Relaxed structures: TiFeSi

Films of TiFeSi with (010) faces were cut to different thicknesses. Each has the bulk's composition, and bare surfaces. Indices refer to the conventional cell of the ordered crystal (Pnma). The in-plane lattice was held at the bulk's, and all atoms relaxed.

TiFeSi (Pnma), relaxed in vdW-DF3-opt2 (Quantum ESPRESSO):
{"group": "Pnma", "cell": {"a": 5.997, "b": 3.887, "c": 6.66}, "sites": [["Fe", "4c", 0.157, 0.75, 0.5574], ["Si", "4c", 0.2215, 0.25, 0.3899], ["Ti", "4c", 0.0055, 0.25, 0.7955]]}

The (010) surface of TiFeSi (Pnma), 3.9 Å film, relaxed in PBEsol (our DFT code):
12
Lattice="6.6424 0 0 0 5.9616 0 0 0 14.9319" pbc="T T F"
Si 3.032 0.881 6.436
Si 0.29 3.862 6.436
Fe 0.87 1.61 6.515
Fe 2.451 4.591 6.515
Ti 5.416 0.108 6.83
Ti 4.548 3.089 6.83
Ti 2.094 2.873 8.102
Ti 1.227 5.854 8.102
Fe 4.191 1.371 8.417
Fe 5.772 4.352 8.417
Si 6.353 2.1 8.496
Si 3.611 5.08 8.496

The (010) surface of TiFeSi (Pnma), 5.8 Å film, relaxed in PBEsol (our DFT code):
18
Lattice="6.6424 0 0 0 5.9616 0 0 0 16.8638" pbc="T T F"
Si 2.816 1.283 6.353
Si 0.505 4.264 6.353
Fe 0.666 2.024 6.56
Fe 2.656 5.005 6.56
Ti 5.248 0.066 6.742
Ti 4.716 3.047 6.742
Fe 3.881 0.997 8.432
Si 6.143 1.684 8.432
Ti 1.873 2.909 8.432
Fe 6.083 3.978 8.432
Si 3.821 4.664 8.432
Ti 1.448 5.89 8.432
Ti 5.248 0.066 10.121
Ti 4.716 3.047 10.121
Fe 0.666 2.024 10.303
Fe 2.656 5.005 10.303
Si 2.816 1.283 10.511
Si 0.505 4.264 10.511

The (010) surface of TiFeSi (Pnma), 5.8 Å film, relaxed in vdW-DF3-opt2 (Quantum ESPRESSO):
18
Lattice="6.6615 0 0 0 5.9962 0 0 0 16.8638" pbc="T T F"
Si 2.83 1.287 6.323
Si 0.501 4.285 6.323
Fe 0.671 2.035 6.549
Fe 2.66 5.033 6.549
Ti 5.266 0.07 6.732
Ti 4.727 3.068 6.732
Fe 3.89 1.006 8.432
Si 6.16 1.695 8.432
Ti 1.877 2.921 8.432
Fe 6.102 4.004 8.432
Si 3.832 4.693 8.432
Ti 1.453 5.919 8.432
Ti 5.266 0.07 10.131
Ti 4.727 3.068 10.131
Fe 0.671 2.035 10.315
Fe 2.66 5.033 10.315
Si 2.83 1.287 10.541
Si 0.501 4.285 10.541

The (010) surface of TiFeSi (Pnma), 7.7 Å film, spin-polarized, relaxed in PBEsol (our DFT code):
24
Lattice="6.6424 0 0 0 5.9616 0 0 0 18.7957" pbc="T T F"
Si 2.763 1.21 6.331
Si 0.558 4.191 6.331
Fe 0.516 1.875 6.617
Fe 2.806 4.856 6.617
Ti 4.74 2.97 6.701
Ti 5.224 5.951 6.701
Ti 1.939 2.952 8.321
Ti 1.382 5.933 8.321
Fe 3.77 0.887 8.385
Fe 6.194 3.868 8.385
Si 5.96 1.608 8.534
Si 4.004 4.589 8.534
Si 2.639 1.372 10.262
Si 0.682 4.353 10.262
Fe 0.448 2.094 10.41
Fe 2.873 5.075 10.41
Ti 5.26 0.028 10.475
Ti 4.703 3.009 10.475
Ti 1.419 0.011 12.095
Ti 1.903 2.992 12.095
Fe 3.837 1.106 12.179
Fe 6.127 4.087 12.179
Si 6.084 1.771 12.464
Si 3.88 4.752 12.464

The (010) surface of TiFeSi (Pnma), 9.7 Å film, spin-polarized, relaxed in PBEsol (our DFT code):
30
Lattice="6.6424 0 0 0 5.9616 0 0 0 20.7277" pbc="T T F"
Si 2.776 1.282 6.362
Si 0.545 4.263 6.362
Fe 0.525 1.95 6.572
Fe 2.796 4.931 6.572
Ti 5.203 0.059 6.712
Ti 4.761 3.04 6.712
Fe 3.757 0.968 8.443
Ti 1.925 2.968 8.353
Fe 6.207 3.949 8.443
Ti 1.397 5.949 8.353
Si 5.989 1.659 8.495
Si 3.974 4.64 8.495
Si 2.538 1.379 10.364
Fe 0.405 2.149 10.364
Ti 4.636 2.957 10.364
Si 0.783 4.36 10.364
Fe 2.916 5.129 10.364
Ti 5.328 5.938 10.364
Si 5.989 1.659 12.233
Si 3.974 4.64 12.233
Fe 3.757 0.968 12.284
Fe 6.207 3.949 12.284
Ti 1.925 2.968 12.374
Ti 1.397 5.949 12.374
Ti 5.203 0.059 14.015
Ti 4.761 3.04 14.015
Fe 0.525 1.95 14.156
Fe 2.796 4.931 14.156
Si 2.776 1.282 14.366
Si 0.545 4.263 14.366
